Orthorhombic Cd7HgO8 from first principles

This crystal was derived from HgO (Pnma) by replacing 87.5% of the Hg by Cd in an ordered pattern.

How was it computed?
We optimised the atoms and lattice with plane-wave r2SCAN+D3(BJ) in VASP, keeping the symmetry. We then ran the hybrid HSE06+D3(BJ) (VASP) on the result. For comparison we relaxed it with rev-vdW-DF2 (VASP) and the machine-learned potential SevenNet-l3i5+D3(BJ).

Computing times, on virtual CPUs of a shared Intel Xeon server
Method | k-points | One run
r2SCAN+D3(BJ) (VASP) | 5×5×4 | 5.7 min on 2 CPUs
rev-vdW-DF2 (VASP) | 5×5×4 | 3.1 min on 6 CPUs
HSE06+D3(BJ) (VASP) | 3×3×2 | 6.6 min on 16 CPUs
SevenNet-l3i5+D3(BJ) | n/a | 1.4 s on 1 CPU
One run is the wall time to compute the 16-atom cell from scratch, at fixed geometry with those k-points, plus any analysis of its bands, orbitals and charges, which differs between methods.

Spin-orbit coupling is left out of the properties listed below, though the crystal holds Hg.

Where are the atoms?
{"space_group": "Cmmm (No. 65)", "abc_angstrom": [6.678, 9.471, 6.68], "angles": [90, 90, 90], "sites": [["O", "8o", 0.246, 0, 0.2446], ["O", "4j", 0, 0.243, 0.5], ["O", "4i", 0, 0.2515, 0], ["Cd", "2a", 0, 0, 0], ["Cd", "2b", 0, 0.5, 0], ["Cd", "8m", 0.25, 0.25, 0.2493], ["Cd", "2d", 0, 0, 0.5], ["Hg", "2c", 0, 0.5, 0.5]]}

Cd has 6 O at 2.30 to 2.38 Å; Hg has 6 O at 2.41 to 2.43 Å.

What does the calculation predict?
Property | Method and value
Band gap (eV) | r2SCAN+D3(BJ) gives 0.00, HSE06+D3(BJ) gives 0.18, rev-vdW-DF2 gives 0.00
Formation energy (eV/atom) | r2SCAN+D3(BJ) gives −1.165, rev-vdW-DF2 gives −1.063, SevenNet-l3i5+D3(BJ) gives −0.975
Volume per atom (Å³) | r2SCAN+D3(BJ) gives 13.20, rev-vdW-DF2 gives 13.51, SevenNet-l3i5+D3(BJ) gives 13.53

It has no band gap in r2SCAN+D3(BJ).

What is known of its stability?
Its r2SCAN+D3(BJ) energy of mixing from HgO and CdO in the Pnma structure is +19 meV/atom.